Relaxed structures: Ti4CoAl3

In Ti4CoAl3, a fraction x of the Co atoms was replaced by Rh. Every composition used one cell of 16 atoms with 2 of these sites, and the atoms and the lattice relaxed.

Ti4CoAl3 (Cm), relaxed in PBEsol:
{"group": "Cm", "cell": {"a": 10.577, "b": 2.997, "c": 9.087, "beta": 123.1}, "sites": [["Al", "2a", 0.1028, 0.5, 0.9398], ["Al", "2a", 0.1274, 0.5, 0.4447], ["Al", "2a", 0.1435, 0, 0.6936], ["Co", "2a", 0.3704, 0.5, 0.8001], ["Ti", "2a", 0.128, 0, 0.2017], ["Ti", "2a", 0.3725, 0.5, 0.3032], ["Ti", "2a", 0.3748, 0, 0.0388], ["Ti", "2a", 0.3803, 0, 0.5781]]}

Ti4CoAl3 (started in Cm), relaxed in HSE03:
16
Lattice="1.4993 5.3151 -0.0059 5.9964 0.0002 -0.0001 -1.499 0.355 -7.6982" pbc="T T T"
Al 0 1.708 -7.239
Al 2.998 1.708 -7.239
Co 2.999 5.264 -6.171
Co 5.997 5.264 -6.171
Al 1.5 3.403 -5.338
Al 4.498 3.403 -5.338
Ti 0 1.195 -4.442
Ti 2.998 1.195 -4.442
Al 2.998 4.49 -3.451
Al 5.997 4.49 -3.451
Ti 1.5 2.487 -2.35
Ti 4.498 2.487 -2.35
Ti 0 0.352 -1.556
Ti 2.998 0.352 -1.556
Ti 2.998 3.782 -0.269
Ti 5.996 3.782 -0.269

Ti4RhAl3 (P1), relaxed in PBEsol:
16
Lattice="1.5017 5.473 0.0889 6.0049 0.0005 -0.0003 -1.5008 0.2257 -7.5729" pbc="T T T"
Al 0 1.711 -7.119
Al 3.003 1.711 -7.119
Rh 3.003 5.313 -5.998
Rh 6.006 5.313 -5.998
Al 1.502 3.363 -5.172
Al 4.504 3.364 -5.172
Ti 0 1.172 -4.28
Ti 3.003 1.172 -4.28
Al 3.003 4.538 -3.271
Al 6.005 4.538 -3.271
Ti 1.502 2.491 -2.247
Ti 4.505 2.491 -2.247
Ti 0 0.355 -1.536
Ti 3.002 0.355 -1.537
Ti 3.003 3.854 -0.314
Ti 6.006 3.855 -0.314

Ti4RhAl3 (P1), relaxed in HSE03:
16
Lattice="1.5103 5.4861 0.0854 6.0399 0.0004 0.0003 -1.5103 0.2325 -7.6463" pbc="T T T"
Al -0.001 1.691 -7.205
Al 3.019 1.692 -7.205
Rh 3.02 5.327 -6.062
Rh 6.04 5.327 -6.062
Al 1.511 3.4 -5.215
Al 4.53 3.4 -5.215
Ti 0.001 1.178 -4.325
Ti 3.021 1.179 -4.325
Al 3.02 4.565 -3.308
Al 6.04 4.565 -3.308
Ti 1.51 2.507 -2.27
Ti 4.53 2.507 -2.269
Ti -0.001 0.35 -1.556
Ti 3.019 0.35 -1.556
Ti 3.019 3.857 -0.302
Ti 6.039 3.857 -0.302

Ti4RhAl3 (P1), relaxed in HSE06:
16
Lattice="1.5101 5.4736 0.0863 6.0393 0.0003 0.0004 -1.5103 0.2308 -7.6504" pbc="T T T"
Al -0.001 1.679 -7.217
Al 3.019 1.68 -7.217
Rh 3.02 5.317 -6.062
Rh 6.039 5.317 -6.062
Al 1.51 3.397 -5.217
Al 4.53 3.397 -5.217
Ti 0.001 1.177 -4.325
Ti 3.02 1.177 -4.325
Al 3.02 4.555 -3.311
Al 6.04 4.555 -3.311
Ti 1.51 2.501 -2.265
Ti 4.53 2.501 -2.265
Ti 0 0.347 -1.56
Ti 3.019 0.347 -1.559
Ti 3.019 3.846 -0.299
Ti 6.039 3.846 -0.299
